Relaxed structures: UCo3

Biaxial strain was applied to UCo3 in the (0001) plane. Positive strain is tensile. The atoms and the rest of the lattice relaxed, so that the only stress is the imposed one.

UCo3 (R-3m), relaxed in PBEsol:
{"group": "R-3m", "cell": {"a": 4.712, "c": 23.713}, "sites": [["Co", "3b", 0, 0, 0.5], ["Co", "6c", 0, 0, 0.3336], ["Co", "18h", 0.0012, 0.5006, 0.9175], ["U", "3a", 0, 0, 0], ["U", "6c", 0, 0, 0.1404]]}

UCo3 (R-3m), relaxed in LDA:
{"group": "R-3m", "cell": {"a": 4.67, "c": 23.521}, "sites": [["Co", "3b", 0, 0, 0.5], ["Co", "6c", 0, 0, 0.3335], ["Co", "18h", 0.0011, 0.5005, 0.9175], ["U", "3a", 0, 0, 0], ["U", "6c", 0, 0, 0.1402]]}

UCo3 (R-3m), +1.5% biaxial strain in the (0001) plane, relaxed in PBEsol:
{"group": "R-3m", "cell": {"a": 4.782, "c": 23.453}, "sites": [["Co", "3b", 0, 0, 0.5], ["Co", "6c", 0, 0, 0.3337], ["Co", "18h", 0.0015, 0.5008, 0.9175], ["U", "3a", 0, 0, 0], ["U", "6c", 0, 0, 0.1401]]}

UCo3 (R-3m), +1.5% biaxial strain in the (0001) plane, relaxed in LDA:
{"group": "R-3m", "cell": {"a": 4.74, "c": 23.25}, "sites": [["Co", "3b", 0, 0, 0.5], ["Co", "6c", 0, 0, 0.3337], ["Co", "18h", 0.0014, 0.5007, 0.9175], ["U", "3a", 0, 0, 0], ["U", "6c", 0, 0, 0.1399]]}

UCo3 (R-3m), +1.5% biaxial strain in the (0001) plane, relaxed in r2SCAN:
{"group": "R-3m", "cell": {"a": 4.801, "c": 23.591}, "sites": [["Co", "3b", 0, 0, 0.5], ["Co", "6c", 0, 0, 0.3338], ["Co", "18h", 0.0015, 0.5007, 0.9177], ["U", "3a", 0, 0, 0], ["U", "6c", 0, 0, 0.14]]}

UCo3 (R-3m), +3% biaxial strain in the (0001) plane, relaxed in PBEsol:
{"group": "R-3m", "cell": {"a": 4.853, "c": 23.19}, "sites": [["Co", "3b", 0, 0, 0.5], ["Co", "6c", 0, 0, 0.3338], ["Co", "18h", 0.0019, 0.501, 0.9174], ["U", "3a", 0, 0, 0], ["U", "6c", 0, 0, 0.1398]]}

UCo3 (R-3m), +3% biaxial strain in the (0001) plane, relaxed in LDA:
{"group": "R-3m", "cell": {"a": 4.81, "c": 22.979}, "sites": [["Co", "3b", 0, 0, 0.5], ["Co", "6c", 0, 0, 0.3338], ["Co", "18h", 0.0018, 0.5009, 0.9175], ["U", "3a", 0, 0, 0], ["U", "6c", 0, 0, 0.1396]]}

UCo3 (R-3m), +3% biaxial strain in the (0001) plane, relaxed in r2SCAN:
{"group": "R-3m", "cell": {"a": 4.872, "c": 23.332}, "sites": [["Co", "3b", 0, 0, 0.5], ["Co", "6c", 0, 0, 0.3339], ["Co", "18h", 0.0018, 0.5009, 0.9176], ["U", "3a", 0, 0, 0], ["U", "6c", 0, 0, 0.1399]]}

UCo3 (R-3m), +4.5% biaxial strain in the (0001) plane, relaxed in PBEsol:
{"group": "R-3m", "cell": {"a": 4.924, "c": 22.925}, "sites": [["Co", "3b", 0, 0, 0.5], ["Co", "6c", 0, 0, 0.334], ["Co", "18h", 0.0026, 0.5013, 0.9173], ["U", "3a", 0, 0, 0], ["U", "6c", 0, 0, 0.1395]]}

UCo3 (R-3m), +4.5% biaxial strain in the (0001) plane, relaxed in LDA:
{"group": "R-3m", "cell": {"a": 4.88, "c": 22.703}, "sites": [["Co", "3b", 0, 0, 0.5], ["Co", "6c", 0, 0, 0.334], ["Co", "18h", 0.0026, 0.5013, 0.9173], ["U", "3a", 0, 0, 0], ["U", "6c", 0, 0, 0.1392]]}

UCo3 (R-3m), +4.5% biaxial strain in the (0001) plane, relaxed in r2SCAN:
{"group": "R-3m", "cell": {"a": 4.943, "c": 23.069}, "sites": [["Co", "3b", 0, 0, 0.5], ["Co", "6c", 0, 0, 0.334], ["Co", "18h", 0.0023, 0.5012, 0.9175], ["U", "3a", 0, 0, 0], ["U", "6c", 0, 0, 0.1397]]}

UCo3 (R-3m), +4.5% biaxial strain in the (0001) plane, other dimensions held, spin-polarized, relaxed in PBEsol (doubtful):
{"group": "R-3m", "cell": {"a": 4.924, "c": 23.713}, "sites": [["Co", "3b", 0, 0, 0.5], ["Co", "6c", 0, 0, 0.3336], ["Co", "18h", 0.0004, 0.5002, 0.0832], ["U", "3a", 0, 0, 0], ["U", "6c", 0, 0, 0.1387]]}

UCo3 (R-3m), +4.5% biaxial strain in the (0001) plane, other dimensions held, spin-polarized, relaxed in LDA (doubtful):
{"group": "R-3m", "cell": {"a": 4.88, "c": 23.522}, "sites": [["Co", "3b", 0, 0, 0.5], ["Co", "6c", 0, 0, 0.3337], ["Co", "18h", 0.0013, 0.5006, 0.9176], ["U", "3a", 0, 0, 0], ["U", "6c", 0, 0, 0.1392]]}

UCo3 (R-3m), +4.5% biaxial strain in the (0001) plane, other dimensions held, spin-polarized, relaxed in r2SCAN (doubtful):
{"group": "R-3m", "cell": {"a": 4.943, "c": 23.849}, "sites": [["Co", "3b", 0, 0, 0.5], ["Co", "6c", 0, 0, 0.3337], ["Co", "18h", 0, 0.5, 0.9173], ["U", "3a", 0, 0, 0], ["U", "6c", 0, 0, 0.137]]}
